Relaxed structures: Cu2TeSe

Biaxial strain was applied to Cu2TeSe in the (0001) plane. Positive strain is tensile. The atoms and the rest of the lattice relaxed, so that the only stress is the imposed one.

Cu2TeSe (P-6m2), -1% biaxial strain in the (0001) plane, relaxed in PBE:
{"group": "P-6m2", "cell": {"a": 4.012, "c": 5.438}, "sites": [["Cu", "2g", 0, 0, 0.2388], ["Se", "1c", "1/3", "2/3", 0], ["Te", "1f", "2/3", "1/3", 0.5]]}

Cu2TeSe (P-6m2), -2% biaxial strain in the (0001) plane, relaxed in PBE:
{"group": "P-6m2", "cell": {"a": 3.971, "c": 5.523}, "sites": [["Cu", "2g", 0, 0, 0.2364], ["Se", "1c", "1/3", "2/3", 0], ["Te", "1f", "2/3", "1/3", 0.5]]}

Cu2TeSe (P-6m2), -3% biaxial strain in the (0001) plane, relaxed in PBE:
{"group": "P-6m2", "cell": {"a": 3.931, "c": 5.621}, "sites": [["Cu", "2g", 0, 0, 0.2337], ["Se", "1c", "1/3", "2/3", 0], ["Te", "1f", "2/3", "1/3", 0.5]]}

Cu2TeSe (P-6m2), -3% biaxial strain in the (0001) plane, other dimensions held, relaxed in PBE:
{"group": "P-6m2", "cell": {"a": 3.931, "c": 5.363}, "sites": [["Cu", "2g", 0, 0, 0.2382], ["Se", "1c", "1/3", "2/3", 0], ["Te", "1f", "2/3", "1/3", 0.5]]}
